Relaxed structures: WPtGe

In WPtGe, every W atom was replaced by Zr, Nb or Hf. Each began in the structure of WPtGe, and the atoms and the lattice relaxed within its symmetry.

WPtGe (Pnma), relaxed in HSE06:
{"group": "Pnma", "cell": {"a": 5.891, "b": 4.123, "c": 7.455}, "sites": [["Ge", "4c", 0.2332, 0.25, 0.1142], ["Pt", "4c", 0.1485, 0.25, 0.4319], ["W", "4c", 0.0313, 0.25, 0.8159]]}

ZrPtGe (Pnma), relaxed in HSE06:
{"group": "Pnma", "cell": {"a": 6.686, "b": 3.974, "c": 7.674}, "sites": [["Ge", "4c", 0.2465, 0.75, 0.6215], ["Pt", "4c", 0.1436, 0.25, 0.4367], ["Zr", "4c", 0.0272, 0.25, 0.8169]]}

HfPtGe (Pnma), relaxed in HSE06:
{"group": "Pnma", "cell": {"a": 6.646, "b": 3.963, "c": 7.648}, "sites": [["Ge", "4c", 0.2493, 0.75, 0.6213], ["Hf", "4c", 0.0283, 0.25, 0.8169], ["Pt", "4c", 0.1432, 0.25, 0.4358]]}

HfPtGe (Pnma), held on the lattice of WPtGe, relaxed in r2SCAN:
{"group": "Pnma", "cell": {"a": 5.884, "b": 4.14, "c": 7.49}, "sites": [["Ge", "4c", 0.2424, 0.25, 0.1198], ["Hf", "4c", 0.0332, 0.25, 0.8103], ["Pt", "4c", 0.1506, 0.25, 0.4376]]}

HfPtGe (Pnma), held on the lattice of WPtGe, relaxed in PBEsol:
{"group": "Pnma", "cell": {"a": 5.834, "b": 4.126, "c": 7.488}, "sites": [["Ge", "4c", 0.2405, 0.25, 0.12], ["Hf", "4c", 0.0344, 0.25, 0.8092], ["Pt", "4c", 0.1514, 0.25, 0.4385]]}

HfPtGe (Pnma), held on the lattice of WPtGe, relaxed in HSE06:
{"group": "Pnma", "cell": {"a": 5.891, "b": 4.123, "c": 7.454}, "sites": [["Ge", "4c", 0.2429, 0.25, 0.121], ["Hf", "4c", 0.033, 0.25, 0.8114], ["Pt", "4c", 0.1496, 0.25, 0.4389]]}
